Monoclinic Na2AsInTe4 from first principles

Na2AsInTe4 was derived from Na2BiInSe4 (P2/m) by replacing Se by Te, then replacing Bi by As.

r2SCAN: meta-GGA DFT (our DFT code), gave the structure
HSE06: hybrid DFT (VASP), at the r2SCAN geometry
PBEsol: plane-wave DFT (our DFT code), relaxed for itself
MACE-MPA-0: machine-learned potential, relaxed for itself

Computing times, on virtual CPUs of a shared Intel Xeon server
Method | k-points | One run
r2SCAN (our DFT code) | 4×6×4 | 3.6 min on 1 CPU
PBEsol (our DFT code) | 4×6×4 | 2.2 min on 1 CPU
LAK (VASP) | 4×6×4 | not given
MVS (VASP) | 4×6×4 | not given
HSE06 (VASP) | 2×3×2 | not given
MACE-MPA-0 | n/a | under 1 s on 1 CPU
One run is the wall time to compute the 8-atom cell from scratch, at fixed geometry with those k-points, plus any analysis of its bands, orbitals and charges, which differs between methods.

Spin-orbit coupling is left out of the properties listed below, though the crystal holds Te.

The crystal is monoclinic (P2/m). Its primitive cell in POSCAR format:
Na2AsInTe4
1.0
7.3022 0 -0.0237
0 4.2703 0
-2.4458 0 7.5753
Na Te In As
2 4 1 1
Direct
0 0 0
0.5 0.5 0
0.2325 0 0.7174
0.7675 0 0.2826
0.2551 0.5 0.2795
0.7449 0.5 0.7205
0.5 0 0.5
0 0.5 0.5

Na has 6 Te at 3.21 to 3.27 Å; In has 6 Te at 2.98 Å.

Property | Method and value
Band gap (eV) | r2SCAN gives 0.38, HSE06 gives 0.62, PBEsol gives 0.00
Formation energy (eV/atom) | r2SCAN gives −0.553, PBEsol gives −0.431, MACE-MPA-0 gives −0.462
Volume per atom (Å³) | r2SCAN gives 29.50, PBEsol gives 28.72, MACE-MPA-0 gives 29.86
Bulk modulus (GPa) | PBEsol gives 34, MACE-MPA-0 gives 27
Harmonic-mean electron mass (m_e) | r2SCAN gives 0.273
Shear modulus (GPa) | PBEsol gives 18, MACE-MPA-0 gives 14

In r2SCAN the valence edge is mainly Te p; the conduction edge is mainly In s, Te p and Na s. MVS in the program VASP disagrees on the band gap, giving 0.88 eV.

At 0 K, r2SCAN finds no imaginary vibration at the zone centre.